Relaxed structures: Cu2CdSiSe4

In Cu2CdSiSe4, one Cd atom in 4 was replaced by Au or Hg. All runs used one cell of 32 atoms, in which the atoms and the lattice relaxed.

Cu2CdSiSe4 (Pmn21), relaxed in r2SCAN+SOC:
{"group": "Pmn2_1", "cell": {"a": 8.014, "b": 6.81, "c": 6.569}, "sites": [["Cd", "2a", 0, 0.6515, 0.0052], ["Cu", "4b", 0.2479, 0.8245, 0.5001], ["Se", "2a", 0, 0.2926, 0.1577], ["Se", "2a", 0, 0.6475, 0.6004], ["Se", "4b", 0.2278, 0.1572, 0.6351], ["Si", "2a", 0, 0.3219, 0.5074]]}

Au substituting for Cd in Cu2CdSiSe4 (Pmn21), 1 in 4, relaxed in r2SCAN:
32
Lattice="0 6.7742 6.5648 0 -6.7897 6.5809 7.9824 -0.0078 6.5728" pbc="T T T"
Se 0 2.38 2.609
Si 0 -2.216 3.239
Cu 1.982 1.182 3.3
Se 0 -1.983 5.539
Se 0 4.718 5.535
Se 2.113 1.105 5.687
Se 3.986 -2.392 5.919
Cd 0 -4.424 6.539
Cu 5.998 -1.215 6.546
Cu 2.019 -1.143 6.546
Si 3.96 2.159 6.516
Au 0 2.369 6.648
Se 3.993 -4.81 8.83
Se 3.989 1.972 8.822
Se 1.819 -1.078 8.957
Se 6.17 -1.083 8.959
Se 1.812 5.699 8.951
Se 0 2.351 9.191
Cd 3.994 -2.365 9.833
Si 0 -2.193 9.827
Cd 3.989 4.417 9.825
Cu 1.978 1.178 9.865
Cu 6.001 1.174 9.873
Se 5.805 -5.741 12.264
Se 2.177 1.041 12.256
Se 5.869 1.097 12.26
Se 3.996 -2.4 12.491
Cu 1.985 -1.223 13.119
Cu 5.964 -1.151 13.118
Si 4.022 2.151 13.089
Se 6.163 -1.086 15.53
Cu 6.005 1.17 16.438

Au substituting for Cd in Cu2CdSiSe4 (Pmn21), 1 in 4, relaxed in PBEsol:
32
Lattice="0 6.726 6.5167 0 -6.7384 6.5296 7.9193 -0.0062 6.5231" pbc="T T T"
Se 0 2.335 2.593
Si 0 -2.21 3.21
Cu 1.968 1.166 3.275
Se 0 -1.958 5.516
Se 0 4.688 5.523
Se 2.073 1.088 5.64
Se 3.957 -2.343 5.868
Cd 0 -4.381 6.495
Cu 5.947 -1.196 6.502
Cu 2.003 -1.135 6.5
Si 3.928 2.151 6.466
Au 0 2.355 6.572
Se 3.963 -4.782 8.784
Se 3.956 1.95 8.777
Se 1.819 -1.054 8.881
Se 6.107 -1.06 8.883
Se 1.812 5.672 8.877
Se 0 2.307 9.098
Cd 3.962 -2.351 9.757
Si 0 -2.18 9.754
Cu 1.958 1.167 9.794
Cu 5.951 1.16 9.798
Cd 3.957 4.381 9.75
Se 5.776 -5.706 12.163
Se 2.144 1.026 12.157
Se 5.846 1.082 12.163
Se 3.963 -2.35 12.391
Cu 1.972 -1.202 13.025
Cu 5.916 -1.141 13.023
Si 3.992 2.145 12.989
Se 6.1 -1.06 15.404
Cu 5.961 1.161 16.317

Au substituting for Cd in Cu2CdSiSe4 (Pmn21), 1 in 4, relaxed in r2SCAN+SOC:
32
Lattice="0 6.7756 6.5646 0 -6.7885 6.578 7.979 -0.0065 6.5713" pbc="T T T"
Se 0 2.379 2.609
Si 0 -2.215 3.236
Cu 1.981 1.181 3.302
Se 0 -1.986 5.536
Se 0 4.712 5.538
Se 2.106 1.109 5.689
Se 3.984 -2.389 5.916
Cd 0 -4.425 6.537
Cu 5.995 -1.213 6.544
Cu 2.016 -1.141 6.544
Si 3.957 2.162 6.516
Au 0 2.372 6.645
Se 3.991 -4.808 8.828
Se 3.988 1.974 8.821
Se 1.819 -1.076 8.955
Se 6.166 -1.08 8.957
Se 1.813 5.702 8.95
Se 0 2.353 9.181
Cd 3.992 -2.364 9.83
Si 0 -2.194 9.825
Cd 3.987 4.418 9.824
Cu 1.975 1.18 9.862
Cu 5.998 1.175 9.873
Se 5.801 -5.739 12.259
Se 2.178 1.043 12.252
Se 5.873 1.103 12.261
Se 3.995 -2.396 12.488
Cu 1.984 -1.22 13.116
Cu 5.963 -1.148 13.115
Si 4.022 2.155 13.087
Se 6.16 -1.083 15.527
Cu 6.004 1.174 16.433

Hg substituting for Cd in Cu2CdSiSe4 (Pmn21), 1 in 4, relaxed in r2SCAN:
32
Lattice="0 6.807 6.5712 0 -6.8105 6.5749 8.0216 -0.0018 6.573" pbc="T T T"
Se 0 2.398 2.628
Si 0 -2.192 3.245
Cu 1.992 1.192 3.279
Se 0 -1.984 5.541
Se 0 4.834 5.529
Se 2.193 1.06 5.673
Se 4.017 -2.402 5.912
Cd 0 -4.429 6.545
Si 4.008 2.189 6.522
Cu 2.032 -1.195 6.567
Cu 6.002 -1.194 6.568
Hg 0 2.375 6.567
Se 4.014 -4.82 8.822
Se 4.008 1.989 8.82
Se 1.826 -1.073 8.967
Se 6.197 -1.078 8.969
Se 1.825 5.731 8.967
Se 0 2.386 9.235
Cd 4.01 -2.375 9.824
Si 0 -2.194 9.807
Cd 4.012 4.434 9.822
Cu 1.994 1.189 9.864
Cu 6.03 1.19 9.852
Se 5.829 1.058 12.246
Se 5.838 -5.738 12.263
Se 2.183 1.071 12.261
Se 4.005 -2.404 12.485
Cu 2.019 -1.195 13.141
Cu 5.99 -1.197 13.14
Si 4.013 2.188 13.095
Se 6.195 -1.075 15.54
Cu 6.028 1.187 16.437

Hg substituting for Cd in Cu2CdSiSe4 (Pmn21), 1 in 4, relaxed in PBEsol:
32
Lattice="0 6.7546 6.5203 0 -6.7575 6.5233 7.9673 -0.0015 6.5218" pbc="T T T"
Se 0 2.348 2.605
Si 0 -2.184 3.216
Cu 1.977 1.179 3.254
Se 0 -1.956 5.518
Se 0 4.813 5.508
Se 2.161 1.04 5.623
Se 3.99 -2.352 5.861
Cd 0 -4.387 6.493
Cu 2.018 -1.185 6.517
Cu 5.959 -1.181 6.519
Si 3.98 2.179 6.468
Hg 0 2.37 6.508
Se 3.986 -4.794 8.774
Se 3.981 1.962 8.772
Se 1.829 -1.054 8.89
Se 6.141 -1.058 8.892
Se 1.827 5.698 8.891
Se 0 2.337 9.154
Cd 3.983 -2.364 9.746
Si 0 -2.184 9.728
Cd 3.985 4.392 9.744
Cu 1.98 1.177 9.788
Cu 5.99 1.178 9.776
Se 5.806 1.039 12.145
Se 5.813 -5.704 12.161
Se 2.154 1.052 12.159
Se 3.978 -2.354 12.383
Cu 2.008 -1.182 13.041
Cu 5.949 -1.187 13.039
Si 3.987 2.178 12.99
Se 6.139 -1.055 15.412
Cu 5.988 1.175 16.309

Hg substituting for Cd in Cu2CdSiSe4 (Pmn21), 1 in 4, relaxed in r2SCAN+SOC:
32
Lattice="0 6.8081 6.5703 0 -6.8119 6.5742 8.0156 -0.0019 6.5723" pbc="T T T"
Se 0 2.397 2.625
Si 0 -2.192 3.242
Cu 1.99 1.192 3.281
Se 0 -1.988 5.539
Se 0 4.828 5.531
Se 2.183 1.064 5.675
Se 4.012 -2.402 5.911
Cd 0 -4.432 6.542
Si 4.004 2.191 6.522
Cu 2.028 -1.193 6.567
Cu 5.998 -1.194 6.568
Hg 0 2.38 6.567
Se 4.01 -4.821 8.821
Se 4.005 1.989 8.819
Se 1.826 -1.074 8.966
Se 6.191 -1.077 8.968
Se 1.825 5.733 8.966
Se 0 2.387 9.225
Cd 4.007 -2.377 9.823
Si 0 -2.197 9.806
Cd 4.009 4.433 9.821
Cu 1.991 1.189 9.862
Cu 6.026 1.19 9.853
Se 5.832 1.062 12.247
Se 5.832 -5.741 12.261
Se 2.183 1.069 12.259
Se 4.003 -2.404 12.483
Cu 2.018 -1.196 13.14
Cu 5.987 -1.195 13.139
Si 4.012 2.189 13.094
Se 6.19 -1.076 15.539
Cu 6.025 1.187 16.434
